NbSb5O6 (I4/mmm)

This crystal was derived from NbO (Pm-3m) by replacing 83.3% of the Nb by Sb in an ordered pattern.

The geometry is from PBEsol (420 eV cutoff) under symmetry constraints. Values from the machine-learned potential MACE-MPA-0 and r2SCAN+rVV10 follow a separate relaxation.

Computing times, on virtual CPUs of a shared Intel Xeon (Granite Rapids) server
Method | k-points | One run
PBEsol | 7×7×7 | 1.7 min on 1 CPU
r2SCAN+rVV10 | 7×7×7 | 68 s on 1 CPU
MACE-MPA-0 | n/a | under 1 s on 1 CPU
One run is the wall time to compute the 12-atom cell from scratch, at fixed geometry with those k-points, plus any analysis of its bands, orbitals and charges, which differs between methods.

A machine-learned potential finds that this structure, once disturbed, distorts and gains at least 357 meV per atom. The density of states is a broadened average over interpolated bands, and can be 20% or more from the value at the Fermi level itself.

The crystal is tetragonal (I4/mmm). Its primitive cell in POSCAR format:
NbSb5O6
1.0
-4.6951 -4.5552 0
-4.6951 4.5552 0
4.6951 0 -4.5552
O Sb Nb
6 5 1
Direct
0.2803 0.7803 0.0605
0.7197 0.2197 0.9395
0.7197 0.7803 0.5
0.2803 0.2197 0.5
0.25 0.25 0
0.75 0.75 0
0 0 0.5
0.5 0.5 0.5
0.5 0 0
0 0.5 0
0 0.5 0.5
0.5 0 0.5

Formation energy (eV/atom): PBEsol gives −0.855, MACE-MPA-0 gives −0.957, r2SCAN+rVV10 gives −0.832
Volume per atom (Å³): PBEsol gives 16.24, MACE-MPA-0 gives 16.76, r2SCAN+rVV10 gives 16.30
Density of states within 0.4 eV of E_F (states/eV per atom): PBEsol gives 0.25, r2SCAN+rVV10 gives 0.21

It has no band gap in PBEsol.

At 0 K, PBEsol finds it unstable, with imaginary vibration at the zone centre (down to 267i cm⁻¹).